KCu2GaSe4 (I-4)

KCu2GaSe4 was modelled from LiCd2GaSe4 (I-4) by replacing Li by K, then replacing Cd by Cu.

How was it computed?
We optimised the atoms and lattice with plane-wave r2SCAN in our DFT code, keeping the symmetry. For comparison we relaxed it with PBEsol (our DFT code) and the machine-learned potential MACE-MPA-0.

Computing times, on virtual CPUs of a shared AMD EPYC server
Method | k-points | One run
r2SCAN (our DFT code) | 9×9×9 | 3.9 min on 1 CPU
r2SCAN (GPAW) | 9×9×9 | not given
PBEsol (our DFT code) | 9×9×9 | 2.5 min on 1 CPU
r2SCAN+rVV10 (our DFT code) | 9×9×9 | 91 s on 2 CPUs
HISS (our DFT code) | 5×5×5 | 79 s on 4 CPUs
HSE06 (our DFT code) | 5×5×5 | 80 s on 4 CPUs
MACE-MPA-0 | n/a | under 1 s on 1 CPU
One run is the wall time to compute the 8-atom cell from scratch, at fixed geometry with those k-points, plus any analysis of its bands, orbitals and charges, which differs between methods.

A machine-learned potential finds that this structure, once disturbed, distorts and gains at least 44 meV per atom. The density of states is a broadened average over interpolated bands, and can be 20% or more from the value at the Fermi level itself.

Where are the atoms?
Tetragonal, I-4 (No. 82), with a = 5.860 Å, c = 11.815 Å
K 2a (0, 0, 0)
Ga 2c (0, 1/2, 1/4)
Se 8g (0.302, 0.301, 0.1474)
Cu 2b (0, 0, 1/2), 2d (1/2, 0, 1/4)

What does the calculation predict?
Property | Method and value
Formation energy (eV/atom) | r2SCAN gives −0.446, PBEsol gives −0.335, MACE-MPA-0 gives −0.416
Volume per atom (Å³) | r2SCAN gives 25.36, PBEsol gives 24.76, MACE-MPA-0 gives 26.24
Bulk modulus (GPa) | MACE-MPA-0 gives 43
Density of states at E_F (states/eV per atom) | r2SCAN gives 1.03, PBEsol gives 0.97

It has no band gap in r2SCAN, and the states at the Fermi level are mainly Se p and Cu d.

What is known of its stability?
At 0 K, MACE-MPA-0 finds a vibration that is very soft or unstable.